Crystal record: FeMnO3 (R-3)

This crystal was modelled from FeNiO3 (R3) by replacing Ni by Mn.

How was it computed?
Structure relaxed by PBE in the program GPAW. Relaxed separately: the machine-learned potential PET-OMat-S.

Computing times, on virtual CPUs of a shared server
Method | k-points | One run
PBE (GPAW) | 8×8×8 | 3.9 min on 8 CPUs
PET-OMat-S | n/a | under 1 s on 1 CPU
One run is the wall time to compute the 10-atom cell from scratch, at fixed geometry with those k-points, plus any analysis of its bands, orbitals and charges, which differs between methods.

A machine-learned potential finds that this structure, once disturbed, distorts and gains at least 34 meV per atom. The density of states is a broadened average over interpolated bands, and can be 20% or more from the value at the Fermi level itself. PBE often misses the gap of magnetic compounds like this one. The formation energy's elemental references include antiferromagnetic fcc Mn. Bulk FeMnO3 was computed with one antiparallel order, which can lower its symmetry. At its relaxed geometry under PBE, the parallel order ends about 200 meV per magnetic atom higher, and no other order was tried.

Where are the atoms?
Trigonal, R-3 (No. 148, hexagonal axes), with a = 4.980 Å, c = 13.961 Å
O 18f (0.3657, 0.0173, 0.0791)
Fe 6c (0, 0, 0.1412)
Mn 6c (0, 0, 0.3447)

What does the calculation predict?
Property | Method and value
Formation energy (eV/atom) | PBE gives −1.461
Spin moment per atom (μB) | PBE gives 0.20
Volume per atom (Å³) | PBE gives 9.99, PET-OMat-S gives 10.66
Density of states at E_F (states/eV per atom) | PBE gives 0.37

It has no band gap in PBE, and the states at the Fermi level are mainly Fe d and Mn d.

What is known of its stability?
At 0 K, PET-OMat-S finds it unstable, with imaginary vibration at the zone centre (down to 375i cm⁻¹).